Relaxed structures: V5Pd7

In V5Pd7, every Pd atom was replaced by Co, Ag, Pt or Au. Each began in the structure of V5Pd7, and the atoms and the lattice relaxed within its symmetry.

V5Pd7 (C2/m), relaxed in PBEsol (Quantum ESPRESSO):
{"group": "C2/m", "cell": {"a": 8.586, "b": 3.786, "c": 10.753, "beta": 108.73}, "sites": [["Pd", "2c", 0, 0, 0.5], ["Pd", "4i", 0.1625, 0.5, 0.9152], ["Pd", "4i", 0.1639, 0.5, 0.1718], ["Pd", "4i", 0.1655, 0.5, 0.6625], ["V", "2a", 0, 0, 0], ["V", "4i", 0.0013, 0, 0.7527], ["V", "4i", 0.173, 0.5, 0.4235]]}

V5Ag7 (C2/m), held on the lattice of V5Pd7, spin-polarized, relaxed in PBEsol (Quantum ESPRESSO) (doubtful):
{"group": "C2/m", "cell": {"a": 8.587, "b": 3.786, "c": 10.752, "beta": 108.74}, "sites": [["Ag", "2c", 0, 0, 0.5], ["Ag", "4i", 0.1605, 0.5, 0.6645], ["Ag", "4i", 0.1612, 0.5, 0.9153], ["Ag", "4i", 0.1704, 0.5, 0.1686], ["V", "2a", 0, 0, 0], ["V", "4i", 0.0164, 0, 0.26], ["V", "4i", 0.1725, 0.5, 0.4212]]}
